Relaxed structures: PtPd2NiSi4

A uniaxial stress strained PtPd2NiSi4 along [010]. Positive strain is tensile. Indices refer to the conventional cell of the ordered crystal (Pm). The atoms and the rest of the lattice relaxed, so that the only stress is the imposed one.

PtPd2NiSi4 (Pm), +1% uniaxial strain along [010], relaxed in PBEsol (VASP):
{"group": "Pm", "cell": {"a": 5.438, "b": 3.508, "c": 5.876, "beta": 90.25}, "sites": [["Ni", "1a", 0.506, 0, 0.3056], ["Pd", "1a", 0.007, 0, 0.1928], ["Pd", "1b", 0.9977, 0.5, 0.8117], ["Pt", "1b", 0.4949, 0.5, 0.6836], ["Si", "1a", 0.1861, 0, 0.5738], ["Si", "1a", 0.6662, 0, 0.9307], ["Si", "1b", 0.3345, 0.5, 0.0946], ["Si", "1b", 0.8077, 0.5, 0.4073]]}

PtPd2NiSi4 (Pm), +2% uniaxial strain along [010], relaxed in PBEsol (VASP):
{"group": "Pm", "cell": {"a": 5.422, "b": 3.542, "c": 5.847, "beta": 90.25}, "sites": [["Ni", "1a", 0.506, 0, 0.3056], ["Pd", "1a", 0.0071, 0, 0.1929], ["Pd", "1b", 0.9976, 0.5, 0.8119], ["Pt", "1b", 0.4948, 0.5, 0.6834], ["Si", "1a", 0.1864, 0, 0.5758], ["Si", "1a", 0.6657, 0, 0.9289], ["Si", "1b", 0.3348, 0.5, 0.0964], ["Si", "1b", 0.8075, 0.5, 0.4051]]}

PtPd2NiSi4 (Pm), +3% uniaxial strain along [010], relaxed in PBEsol (VASP):
{"group": "Pm", "cell": {"a": 5.409, "b": 3.577, "c": 5.819, "beta": 90.24}, "sites": [["Ni", "1a", 0.506, 0, 0.3056], ["Pd", "1a", 0.007, 0, 0.1929], ["Pd", "1b", 0.9977, 0.5, 0.8122], ["Pt", "1b", 0.4948, 0.5, 0.6833], ["Si", "1a", 0.1867, 0, 0.5777], ["Si", "1a", 0.6653, 0, 0.927], ["Si", "1b", 0.335, 0.5, 0.0983], ["Si", "1b", 0.8076, 0.5, 0.403]]}

PtPd2NiSi4 (Pm), +3% uniaxial strain along [010], other dimensions held, relaxed in PBEsol (VASP):
{"group": "Pm", "cell": {"a": 5.454, "b": 3.577, "c": 5.906, "beta": 90.25}, "sites": [["Ni", "1a", 0.5047, 0, 0.3039], ["Pd", "1a", 0.0052, 0, 0.1945], ["Pd", "1b", 0.9993, 0.5, 0.8115], ["Pt", "1b", 0.4962, 0.5, 0.6847], ["Si", "1a", 0.1887, 0, 0.5759], ["Si", "1a", 0.6669, 0, 0.9283], ["Si", "1b", 0.3331, 0.5, 0.0959], ["Si", "1b", 0.8059, 0.5, 0.4054]]}
